Relaxed structures: Ir3Cu

In Ir3Cu, every Ir atom was replaced by Zn, Ru or Pd. Each began in the structure of Ir3Cu, and the atoms and the lattice relaxed within its symmetry.

Ir3Cu (Pmmm), relaxed in PBEsol (our DFT code):
{"group": "Pmmm", "cell": {"a": 2.699, "b": 3.752, "c": 5.324}, "sites": [["Cu", "1c", 0, 0, 0.5], ["Ir", "1a", 0, 0, 0], ["Ir", "2t", 0.5, 0.5, 0.2539]]}

Ir3Cu (Pmmm), relaxed in rMS-RPBEl (VASP):
{"group": "Pmmm", "cell": {"a": 2.695, "b": 3.75, "c": 5.323}, "sites": [["Cu", "1c", 0, 0, 0.5], ["Ir", "1a", 0, 0, 0], ["Ir", "2t", 0.5, 0.5, 0.2534]]}

Ir3Cu (Pmmm), relaxed in r2SCAN+SOC (our DFT code):
{"group": "Pmmm", "cell": {"a": 2.709, "b": 3.771, "c": 5.345}, "sites": [["Cu", "1c", 0, 0, 0.5], ["Ir", "1a", 0, 0, 0], ["Ir", "2t", 0.5, 0.5, 0.2542]]}

Ir3Cu (Pmmm), relaxed in HSE03 (our DFT code):
{"group": "Pmmm", "cell": {"a": 2.7, "b": 3.757, "c": 5.337}, "sites": [["Cu", "1c", 0, 0, 0.5], ["Ir", "1a", 0, 0, 0], ["Ir", "2t", 0.5, 0.5, 0.2529]]}

Ir3Cu (Pmmm), relaxed in HSE06 (our DFT code):
{"group": "Pmmm", "cell": {"a": 2.698, "b": 3.753, "c": 5.335}, "sites": [["Cu", "1c", 0, 0, 0.5], ["Ir", "1a", 0, 0, 0], ["Ir", "2t", 0.5, 0.5, 0.2529]]}

Zn3Cu (Pmmm), relaxed in PBEsol (our DFT code):
{"group": "Pmmm", "cell": {"a": 2.773, "b": 3.525, "c": 5.344}, "sites": [["Cu", "1c", 0, 0, 0.5], ["Zn", "1a", 0, 0, 0], ["Zn", "2t", 0.5, 0.5, 0.2599]]}

Zn3Cu (Pmmm), relaxed in r2SCAN+SOC (our DFT code):
{"group": "Pmmm", "cell": {"a": 2.827, "b": 3.439, "c": 5.436}, "sites": [["Cu", "1c", 0, 0, 0.5], ["Zn", "1a", 0, 0, 0], ["Zn", "2t", 0.5, 0.5, 0.2607]]}

Zn3Cu (Pmmm), relaxed in HSE06 (our DFT code) (doubtful: it relaxed to a cell whose proportions differ from the given one's by over 8%):
{"group": "Pmmm", "cell": {"a": 2.929, "b": 3.329, "c": 5.68}, "sites": [["Cu", "1c", 0, 0, 0.5], ["Zn", "1a", 0, 0, 0], ["Zn", "2t", 0.5, 0.5, 0.2636]]}

Ru3Cu (Pmmm), relaxed in PBEsol (our DFT code):
{"group": "Pmmm", "cell": {"a": 2.665, "b": 3.745, "c": 5.182}, "sites": [["Cu", "1c", 0, 0, 0.5], ["Ru", "1a", 0, 0, 0], ["Ru", "2t", 0.5, 0.5, 0.2571]]}

Ru3Cu (Pmmm), relaxed in r2SCAN+SOC (our DFT code):
{"group": "Pmmm", "cell": {"a": 2.678, "b": 3.767, "c": 5.196}, "sites": [["Cu", "1c", 0, 0, 0.5], ["Ru", "1a", 0, 0, 0], ["Ru", "2t", 0.5, 0.5, 0.2583]]}

Ru3Cu (Pmmm), relaxed in HSE06 (our DFT code):
{"group": "Pmmm", "cell": {"a": 2.666, "b": 3.779, "c": 5.129}, "sites": [["Cu", "1c", 0, 0, 0.5], ["Ru", "1a", 0, 0, 0], ["Ru", "2t", 0.5, 0.5, 0.2591]]}

Pd3Cu (Pmmm), relaxed in r2SCAN (our DFT code):
{"group": "Pmmm", "cell": {"a": 2.733, "b": 3.827, "c": 5.42}, "sites": [["Cu", "1c", 0, 0, 0.5], ["Pd", "1a", 0, 0, 0], ["Pd", "2t", 0.5, 0.5, 0.2577]]}

Pd3Cu (Pmmm), relaxed in PBEsol (our DFT code):
{"group": "Pmmm", "cell": {"a": 2.714, "b": 3.791, "c": 5.387}, "sites": [["Cu", "1c", 0, 0, 0.5], ["Pd", "1a", 0, 0, 0], ["Pd", "2t", 0.5, 0.5, 0.257]]}

Pd3Cu (Pmmm), relaxed in rMS-RPBEl (VASP):
{"group": "Pmmm", "cell": {"a": 2.725, "b": 3.821, "c": 5.402}, "sites": [["Cu", "1c", 0, 0, 0.5], ["Pd", "1a", 0, 0, 0], ["Pd", "2t", 0.5, 0.5, 0.2566]]}

Pd3Cu (Pmmm), relaxed in r2SCAN+SOC (our DFT code):
{"group": "Pmmm", "cell": {"a": 2.736, "b": 3.821, "c": 5.421}, "sites": [["Cu", "1c", 0, 0, 0.5], ["Pd", "1a", 0, 0, 0], ["Pd", "2t", 0.5, 0.5, 0.2576]]}

Pd3Cu (Pmmm), relaxed in HSE03 (our DFT code):
{"group": "Pmmm", "cell": {"a": 2.725, "b": 3.921, "c": 5.368}, "sites": [["Cu", "1c", 0, 0, 0.5], ["Pd", "1a", 0, 0, 0], ["Pd", "2t", 0.5, 0.5, 0.2554]]}

Pd3Cu (Pmmm), relaxed in HSE06 (our DFT code):
{"group": "Pmmm", "cell": {"a": 2.72, "b": 3.936, "c": 5.351}, "sites": [["Cu", "1c", 0, 0, 0.5], ["Pd", "1a", 0, 0, 0], ["Pd", "2t", 0.5, 0.5, 0.2553]]}
